Relaxed structures: Ga4TeSe3

In Ga4TeSe3, a fraction x of the Te atoms was replaced by S. Every composition used one cell of 16 atoms with 2 of these sites, and the atoms and the lattice relaxed.

Ga8TeSSe6 (Cm), relaxed in PBE+D3(BJ) (VASP):
{"group": "Cm", "cell": {"a": 32.398, "b": 3.795, "c": 6.556, "beta": 101.22}, "sites": [["Ga", "2a", 0.0382, 0.5, 0.5271], ["Ga", "2a", 0.0388, 0, 0.0369], ["Ga", "2a", 0.2129, 0.5, 0.0481], ["Ga", "2a", 0.2135, 0, 0.5585], ["Ga", "2a", 0.2897, 0.5, 0.1255], ["Ga", "2a", 0.2902, 0, 0.6273], ["Ga", "2a", 0.4613, 0, 0.4564], ["Ga", "2a", 0.4617, 0.5, 0.9587], ["S", "2a", 0.07, 0, 0.3966], ["Se", "2a", 0.0753, 0.5, 0.8998], ["Se", "2a", 0.1763, 0, 0.8499], ["Se", "2a", 0.3268, 0.5, 0.4947], ["Se", "2a", 0.327, 0, 0.9964], ["Se", "2a", 0.4245, 0.5, 0.2553], ["Se", "2a", 0.4251, 0, 0.7564], ["Te", "2a", 0.1689, 0.5, 0.3458]]}

Ga4SSe3 (Cm), relaxed in r2SCAN+D3(BJ) (VASP):
{"group": "Cm", "cell": {"a": 32.544, "b": 3.711, "c": 6.425, "beta": 101.13}, "sites": [["Ga", "2a", 0.0395, 0, 0.0308], ["Ga", "2a", 0.0398, 0.5, 0.5412], ["Ga", "2a", 0.2103, 0, 0.8854], ["Ga", "2a", 0.2104, 0.5, 0.3751], ["Ga", "2a", 0.2864, 0.5, 0.4537], ["Ga", "2a", 0.2865, 0, 0.9561], ["Ga", "2a", 0.4635, 0.5, 0.9608], ["Ga", "2a", 0.4636, 0, 0.4631], ["S", "2a", 0.0717, 0, 0.7348], ["S", "2a", 0.1783, 0.5, 0.0156], ["Se", "2a", 0.076, 0.5, 0.2377], ["Se", "2a", 0.1739, 0, 0.5117], ["Se", "2a", 0.323, 0, 0.6576], ["Se", "2a", 0.3236, 0.5, 0.1576], ["Se", "2a", 0.4265, 0.5, 0.5919], ["Se", "2a", 0.427, 0, 0.0934]]}

Ga4SSe3 (Cm), relaxed in PBE+D3(BJ) (VASP):
{"group": "Cm", "cell": {"a": 32.152, "b": 3.728, "c": 6.453, "beta": 101.32}, "sites": [["Ga", "2a", 0.0401, 0, 0.0311], ["Ga", "2a", 0.0406, 0.5, 0.5423], ["Ga", "2a", 0.2096, 0, 0.8849], ["Ga", "2a", 0.2098, 0.5, 0.374], ["Ga", "2a", 0.2871, 0, 0.9575], ["Ga", "2a", 0.2872, 0.5, 0.4545], ["Ga", "2a", 0.4627, 0.5, 0.9597], ["Ga", "2a", 0.4629, 0, 0.4627], ["S", "2a", 0.0734, 0, 0.7366], ["S", "2a", 0.1766, 0.5, 0.0137], ["Se", "2a", 0.0778, 0.5, 0.2392], ["Se", "2a", 0.1722, 0, 0.5098], ["Se", "2a", 0.3249, 0, 0.6599], ["Se", "2a", 0.3256, 0.5, 0.1595], ["Se", "2a", 0.4245, 0.5, 0.5896], ["Se", "2a", 0.4251, 0, 0.0916]]}
